Computed properties of La2GaSi3 (Fmmm)

The starting structure is a calculated one from the Alexandria database (agm005633198).

Our DFT code relaxed the cell in r2SCAN, with our DFT code's soft PAW datasets, plane waves to 500 eV, Gaussian smearing of 0.1 eV. A copy was also relaxed with PBEsol (our DFT code), the hybrid HISS+SOC (our DFT code) and the machine-learned potential PET-OMat-S.

Computing times, on virtual CPUs of a shared AMD EPYC server
Method | k-points | One run
r2SCAN (our DFT code) | 6×6×6 | 90 s on 1 CPU
r2SCAN (VASP) | 6×6×6 | not given
PBEsol (our DFT code) | 6×6×6 | 63 s on 1 CPU
r2SCAN+SOC (our DFT code) | 6×6×6 | 1.8 min on 2 CPUs
HSE06 (our DFT code) | 6×6×6 | 48 s on 8 CPUs
HISS+SOC (our DFT code) | 6×6×6 | 3.8 min on 16 CPUs
PET-OMat-S | n/a | under 1 s on 1 CPU
One run is the wall time to compute the 12-atom cell from scratch, at fixed geometry with those k-points, plus any analysis of its bands, orbitals and charges, which differs between methods.

HISS+SOC tends to make a metal's bands too wide and its moments too large, so a GGA is often nearer to measurement. HISS is a doubly range-separated hybrid on PBE, with exact exchange only at middle range. The density of states is a broadened average over interpolated bands, and can be 20% or more from the value at the Fermi level itself.

The crystal is orthorhombic (Fmmm). Its primitive cell in POSCAR format:
La2GaSi3
1.0
0 4.4461 7.2023
4.1415 0 7.2023
4.1415 4.4461 0
Si Ga La
6 2 4
Direct
0.1657 0.1657 0.8343
0.8343 0.8343 0.1657
0.8356 0.3295 0.1644
0.1644 0.6705 0.8356
0.3295 0.8356 0.6705
0.6705 0.1644 0.3295
0.3336 0.3336 0.6664
0.6664 0.6664 0.3336
0.25 0.25 0.25
0.75 0.75 0.75
0.2463 0.7537 0.2463
0.7537 0.2463 0.7537

At 0 K, PBEsol finds no imaginary vibration at the zone centre, though the hybrid HSE06 in our DFT code finds a vibration that is very soft or unstable.

Property | Method and value
Formation energy (eV/atom) | r2SCAN gives −0.727, PBEsol gives −0.723, PET-OMat-S gives −0.675
Bulk modulus (GPa) | PBEsol gives 84
Density of states within 0.4 eV of E_F (states/eV per atom) | r2SCAN gives 0.57, PBEsol gives 0.59, HISS+SOC gives 0.48